Relaxed structures: CaC6

In CaC6, one Ca atom in 8 was replaced by Zr or La. All runs used one cell of 56 atoms, in which the atoms and the lattice relaxed.

CaC6 (P63/mmc), relaxed in r2SCAN+SOC:
{"group": "P6_3/mmc", "cell": {"a": 4.328, "c": 8.934}, "sites": [["C", "12i", 0, 0.3333, 0], ["Ca", "2c", "1/3", "2/3", 0.25]]}

CaC6 (P63/mmc), relaxed in HISS+SOC:
{"group": "P6_3/mmc", "cell": {"a": 4.296, "c": 8.956}, "sites": [["C", "12i", 0, 0.3333, 0], ["Ca", "2c", "1/3", "2/3", 0.25]]}

Zr substituting for Ca in CaC6 (P63/mmc), 1 in 8, relaxed in r2SCAN:
{"group": "P-6m2", "cell": {"a": 8.651, "c": 8.824}, "sites": [["C", "12o", 0.1668, 0.4998, 0.2537], ["C", "12o", 0.1671, 0.0001, 0.2368], ["C", "12o", 0.334, 0.0001, 0.2503], ["C", "12o", 0.4999, 0.1668, 0.2494], ["Ca", "1f", "2/3", "1/3", 0.5], ["Ca", "3j", 0.0037, 0.5019, 0], ["Ca", "3k", 0.1584, 0.3168, 0.5], ["Zr", "1a", 0, 0, 0]]}

Zr substituting for Ca in CaC6 (P63/mmc), 1 in 8, relaxed in PBEsol:
{"group": "P-6m2", "cell": {"a": 8.647, "c": 8.746}, "sites": [["C", "12o", 0.1668, 0.4998, 0.254], ["C", "12o", 0.1672, 0.0001, 0.2356], ["C", "12o", 0.334, 0, 0.2497], ["C", "12o", 0.4999, 0.1668, 0.2489], ["Ca", "1f", "2/3", "1/3", 0.5], ["Ca", "3j", 0.0047, 0.5023, 0], ["Ca", "3k", 0.1569, 0.3138, 0.5], ["Zr", "1a", 0, 0, 0]]}

Zr substituting for Ca in CaC6 (P63/mmc), 1 in 8, relaxed in r2SCAN+SOC:
{"group": "P-6m2", "cell": {"a": 8.65, "c": 8.824}, "sites": [["C", "12o", 0.1668, 0.4998, 0.2536], ["C", "12o", 0.1671, 0.0001, 0.2368], ["C", "12o", 0.334, 0.0001, 0.2503], ["C", "12o", 0.4999, 0.1668, 0.2494], ["Ca", "1f", "2/3", "1/3", 0.5], ["Ca", "3j", 0.0036, 0.5018, 0], ["Ca", "3k", 0.1584, 0.3167, 0.5], ["Zr", "1a", 0, 0, 0]]}

Zr substituting for Ca in CaC6 (P63/mmc), 1 in 8, relaxed in HSE06:
{"group": "P-6m2", "cell": {"a": 8.623, "c": 8.851}, "sites": [["C", "12o", 0.1668, 0.4997, 0.2535], ["C", "12o", 0.1671, 0.0001, 0.2354], ["C", "12o", 0.334, 0, 0.2498], ["C", "12o", 0.4999, 0.1668, 0.2491], ["Ca", "1f", "2/3", "1/3", 0.5], ["Ca", "3j", 0.0034, 0.5017, 0], ["Ca", "3k", 0.1577, 0.3154, 0.5], ["Zr", "1a", 0, 0, 0]]}

Zr substituting for Ca in CaC6 (P63/mmc), 1 in 8, relaxed in HISS+SOC:
{"group": "P-6m2", "cell": {"a": 8.586, "c": 8.83}, "sites": [["C", "12o", 0.1667, 0.4997, 0.2532], ["C", "12o", 0.167, 0.0001, 0.236], ["C", "12o", 0.334, 0, 0.2498], ["C", "12o", 0.4999, 0.1668, 0.2496], ["Ca", "1f", "2/3", "1/3", 0.5], ["Ca", "3j", 0.0022, 0.5011, 0], ["Ca", "3k", 0.1591, 0.3181, 0.5], ["Zr", "1a", 0, 0, 0]]}

La substituting for Ca in CaC6 (P63/mmc), 1 in 8, relaxed in r2SCAN:
{"group": "P-6m2", "cell": {"a": 8.65, "c": 9.055}, "sites": [["C", "12o", 0.1667, 0.4999, 0.2495], ["C", "12o", 0.1668, 0, 0.2591], ["C", "12o", 0.3335, 0, 0.2515], ["C", "12o", 0.4999, 0.1667, 0.2519], ["Ca", "1f", "2/3", "1/3", 0.5], ["Ca", "3j", 0.5015, 0.003, 0], ["Ca", "3k", 0.1725, 0.345, 0.5], ["La", "1a", 0, 0, 0]]}

La substituting for Ca in CaC6 (P63/mmc), 1 in 8, relaxed in PBEsol:
{"group": "P-6m2", "cell": {"a": 8.646, "c": 8.987}, "sites": [["C", "12o", 0.1666, 0.4999, 0.2488], ["C", "12o", 0.1668, 0, 0.2586], ["C", "12o", 0.3334, 0, 0.251], ["C", "12o", 0.4999, 0.1667, 0.2513], ["Ca", "1f", "2/3", "1/3", 0.5], ["Ca", "3j", 0.5018, 0.0036, 0], ["Ca", "3k", 0.1731, 0.3461, 0.5], ["La", "1a", 0, 0, 0]]}

La substituting for Ca in CaC6 (P63/mmc), 1 in 8, relaxed in r2SCAN+SOC:
{"group": "P-6m2", "cell": {"a": 8.65, "c": 9.051}, "sites": [["C", "12o", 0.1666, 0.4999, 0.2494], ["C", "12o", 0.1668, 0, 0.2592], ["C", "12o", 0.3334, 0, 0.2515], ["C", "12o", 0.4999, 0.1667, 0.2517], ["Ca", "1f", "2/3", "1/3", 0.5], ["Ca", "3j", 0.5015, 0.003, 0], ["Ca", "3k", 0.1724, 0.3449, 0.5], ["La", "1a", 0, 0, 0]]}

La substituting for Ca in CaC6 (P63/mmc), 1 in 8, relaxed in HSE06:
{"group": "P-6m2", "cell": {"a": 8.622, "c": 9.108}, "sites": [["C", "12o", 0.1666, 0.4999, 0.25], ["C", "12o", 0.1668, 0, 0.2576], ["C", "12o", 0.3336, 0, 0.2517], ["C", "12o", 0.4999, 0.1667, 0.2517], ["Ca", "1f", "2/3", "1/3", 0.5], ["Ca", "3j", 0.5014, 0.0028, 0], ["Ca", "3k", 0.1715, 0.3431, 0.5], ["La", "1a", 0, 0, 0]]}

La substituting for Ca in CaC6 (P63/mmc), 1 in 8, relaxed in HISS+SOC:
{"group": "P-6m2", "cell": {"a": 8.585, "c": 9.09}, "sites": [["C", "12o", 0.1666, 0.4999, 0.2507], ["C", "12o", 0.1668, 0, 0.2574], ["C", "12o", 0.3336, 0, 0.2521], ["C", "12o", 0.4999, 0.1667, 0.2521], ["Ca", "1f", "2/3", "1/3", 0.5], ["Ca", "3j", 0.5011, 0.0021, 0], ["Ca", "3k", 0.1706, 0.3412, 0.5], ["La", "1a", 0, 0, 0]]}
